Computed properties of Sr3CoRh2Ir3Ge6 (F222)

Sr3CoRh2Ir3Ge6 was derived from SrRhIrGe2 (I-4m2) by replacing 33.3% of the Rh by Co in an ordered pattern.

Method
The geometry is from r2SCAN (VASP, 500 eV cutoff) under symmetry constraints. Single-point runs followed with optB88-vdW (VASP). Values from PBEsol (GPAW) and the machine-learned potential MACE-MPA-0 follow a separate relaxation.

Computing times, on virtual CPUs of a shared Intel Xeon server
Method | k-points | One run
r2SCAN (VASP) | 6×6×6 | not given
r2SCAN (GPAW) | 6×6×6 | 27 min on 8 CPUs
PBEsol (GPAW) | 6×6×6 | 7.3 min on 8 CPUs
optB88-vdW (VASP) | 6×6×6 | not given
MS-PBEl (VASP) | 6×6×6 | not given
MACE-MPA-0 | n/a | under 1 s on 1 CPU
One run is the wall time to compute the 15-atom cell from scratch, at fixed geometry with those k-points, plus any analysis of its bands, orbitals and charges, which differs between methods.

The properties listed below are for a state with no moment on Co. The density of states is a broadened average over interpolated bands, and can be 20% or more from the value at the Fermi level itself.

Properties
Property | Method and value
Formation energy (eV/atom) | r2SCAN gives −0.721, PBEsol gives −0.670, MACE-MPA-0 gives −0.672
Volume per atom (Å³) | r2SCAN gives 18.84, PBEsol gives 18.42, MACE-MPA-0 gives 19.46
Bulk modulus (GPa) | MACE-MPA-0 gives 77
Density of states within 0.4 eV of E_F (states/eV per atom) | r2SCAN gives 0.32, PBEsol gives 0.37, optB88-vdW gives 0.37

It has no band gap in r2SCAN.

Stability
At 0 K, MACE-MPA-0 finds no imaginary vibration in a supercell of 60 atoms.

Structure
data_Sr3CoRh2Ir3Ge6
_symmetry_space_group_name_H-M 'F222'
_symmetry_Int_Tables_number 22
_cell_length_a 5.894
_cell_length_b 10.847
_cell_length_c 17.683
_cell_angle_alpha 90
_cell_angle_beta 90
_cell_angle_gamma 90
loop_
_atom_site_label
_atom_site_fract_x
_atom_site_fract_y
_atom_site_fract_z
Ge1 0.0077 0.1332 0.8302
Ge2 0 0.3659 0
Sr1 0 0 0.3336
Sr2 0 0 0
Co1 0.25 0.25 0.75
Rh1 0.25 0.25 0.085
Ir1 0.25 0.25 0.25
Ir2 0.25 0.25 0.5846